Relaxed structures: Al6P5As

A uniaxial stress strained Al6P5As along [010]. Positive strain is tensile. The atoms and the rest of the lattice relaxed, so that the only stress is the imposed one.

Al6P5As (C222), relaxed in PBEsol (GPAW):
{"group": "C222", "cell": {"a": 5.51, "b": 16.527, "c": 5.51}, "sites": [["Al", "4k", 0.25, 0.25, 0.7473], ["Al", "8l", 0.2453, 0.4147, 0.2443], ["As", "2d", 0, 0, 0.5], ["P", "2b", 0, 0.5, 0], ["P", "4g", 0, 0.1682, 0], ["P", "4h", 0, 0.3329, 0.5]]}

Al6P5As (C222), relaxed in BEEF-vdW (VASP):
{"group": "C222", "cell": {"a": 5.543, "b": 16.625, "c": 5.543}, "sites": [["Al", "4k", 0.25, 0.25, 0.7473], ["Al", "8l", 0.2448, 0.4145, 0.244], ["As", "2d", 0, 0, 0.5], ["P", "2b", 0, 0.5, 0], ["P", "4g", 0, 0.1682, 0], ["P", "4h", 0, 0.3327, 0.5]]}

Al6P5As (C222), +0.8% uniaxial strain along [010], relaxed in r2SCAN (VASP):
{"group": "C222", "cell": {"a": 5.491, "b": 16.646, "c": 5.491}, "sites": [["Al", "4k", 0.25, 0.25, 0.7476], ["Al", "8l", 0.2454, 0.4148, 0.2447], ["As", "2d", 0, 0, 0.5], ["P", "2b", 0, 0.5, 0], ["P", "4g", 0, 0.168, 0], ["P", "4h", 0, 0.3328, 0.5]]}

Al6P5As (C222), +0.8% uniaxial strain along [010], relaxed in PBEsol (GPAW):
{"group": "C222", "cell": {"a": 5.495, "b": 16.659, "c": 5.495}, "sites": [["Al", "4k", 0.25, 0.25, 0.7474], ["Al", "8l", 0.2453, 0.4147, 0.2443], ["As", "2d", 0, 0, 0.5], ["P", "2b", 0, 0.5, 0], ["P", "4g", 0, 0.1681, 0], ["P", "4h", 0, 0.3329, 0.5]]}

Al6P5As (C222), +0.8% uniaxial strain along [010], relaxed in BEEF-vdW (VASP):
{"group": "C222", "cell": {"a": 5.529, "b": 16.758, "c": 5.529}, "sites": [["Al", "4k", 0.25, 0.25, 0.7473], ["Al", "8l", 0.2448, 0.4145, 0.244], ["As", "2d", 0, 0, 0.5], ["P", "2b", 0, 0.5, 0], ["P", "4g", 0, 0.1682, 0], ["P", "4h", 0, 0.3327, 0.5]]}

Al6P5As (C222), +1.6% uniaxial strain along [010], relaxed in r2SCAN (VASP):
{"group": "C222", "cell": {"a": 5.478, "b": 16.778, "c": 5.477}, "sites": [["Al", "4k", 0.25, 0.25, 0.7476], ["Al", "8l", 0.2454, 0.4148, 0.2447], ["As", "2d", 0, 0, 0.5], ["P", "2b", 0, 0.5, 0], ["P", "4g", 0, 0.168, 0], ["P", "4h", 0, 0.3328, 0.5]]}

Al6P5As (C222), +1.6% uniaxial strain along [010], relaxed in PBEsol (GPAW):
{"group": "C222", "cell": {"a": 5.481, "b": 16.791, "c": 5.481}, "sites": [["Al", "4k", 0.25, 0.25, 0.7474], ["Al", "8l", 0.2452, 0.4147, 0.2443], ["As", "2d", 0, 0, 0.5], ["P", "2b", 0, 0.5, 0], ["P", "4g", 0, 0.1681, 0], ["P", "4h", 0, 0.3329, 0.5]]}

Al6P5As (C222), +1.6% uniaxial strain along [010], relaxed in BEEF-vdW (VASP):
{"group": "C222", "cell": {"a": 5.515, "b": 16.891, "c": 5.515}, "sites": [["Al", "4k", 0.25, 0.25, 0.7473], ["Al", "8l", 0.2448, 0.4145, 0.244], ["As", "2d", 0, 0, 0.5], ["P", "2b", 0, 0.5, 0], ["P", "4g", 0, 0.1682, 0], ["P", "4h", 0, 0.3327, 0.5]]}

Al6P5As (C222), +2.4% uniaxial strain along [010], relaxed in r2SCAN (VASP):
{"group": "C222", "cell": {"a": 5.464, "b": 16.91, "c": 5.464}, "sites": [["Al", "4k", 0.25, 0.25, 0.7476], ["Al", "8l", 0.2453, 0.4148, 0.2446], ["As", "2d", 0, 0, 0.5], ["P", "2b", 0, 0.5, 0], ["P", "4g", 0, 0.168, 0], ["P", "4h", 0, 0.3328, 0.5]]}

Al6P5As (C222), +2.4% uniaxial strain along [010], relaxed in PBEsol (GPAW):
{"group": "C222", "cell": {"a": 5.467, "b": 16.923, "c": 5.467}, "sites": [["Al", "4k", 0.25, 0.25, 0.7474], ["Al", "8l", 0.2452, 0.4148, 0.2443], ["As", "2d", 0, 0, 0.5], ["P", "2b", 0, 0.5, 0], ["P", "4g", 0, 0.1681, 0], ["P", "4h", 0, 0.3329, 0.5]]}

Al6P5As (C222), +2.4% uniaxial strain along [010], relaxed in BEEF-vdW (VASP):
{"group": "C222", "cell": {"a": 5.501, "b": 17.024, "c": 5.501}, "sites": [["Al", "4k", 0.25, 0.25, 0.7474], ["Al", "8l", 0.2447, 0.4146, 0.244], ["As", "2d", 0, 0, 0.5], ["P", "2b", 0, 0.5, 0], ["P", "4g", 0, 0.1682, 0], ["P", "4h", 0, 0.3327, 0.5]]}

Al6P5As (C222), +2.4% uniaxial strain along [010], other dimensions held, relaxed in r2SCAN (VASP):
{"group": "C222", "cell": {"a": 5.506, "b": 16.91, "c": 5.506}, "sites": [["Al", "4k", 0.25, 0.25, 0.7477], ["Al", "8l", 0.2454, 0.4148, 0.2447], ["As", "2d", 0, 0, 0.5], ["P", "2b", 0, 0.5, 0], ["P", "4g", 0, 0.168, 0], ["P", "4h", 0, 0.3328, 0.5]]}

Al6P5As (C222), +2.4% uniaxial strain along [010], other dimensions held, relaxed in PBEsol (GPAW):
{"group": "C222", "cell": {"a": 5.51, "b": 16.923, "c": 5.51}, "sites": [["Al", "4k", 0.25, 0.25, 0.7474], ["Al", "8l", 0.2452, 0.4148, 0.2444], ["As", "2d", 0, 0, 0.5], ["P", "2b", 0, 0.5, 0], ["P", "4g", 0, 0.1681, 0], ["P", "4h", 0, 0.3328, 0.5]]}

Al6P5As (C222), +2.4% uniaxial strain along [010], other dimensions held, relaxed in BEEF-vdW (VASP):
{"group": "C222", "cell": {"a": 5.543, "b": 17.024, "c": 5.543}, "sites": [["Al", "4k", 0.25, 0.25, 0.7473], ["Al", "8l", 0.2448, 0.4146, 0.244], ["As", "2d", 0, 0, 0.5], ["P", "2b", 0, 0.5, 0], ["P", "4g", 0, 0.1682, 0], ["P", "4h", 0, 0.3327, 0.5]]}
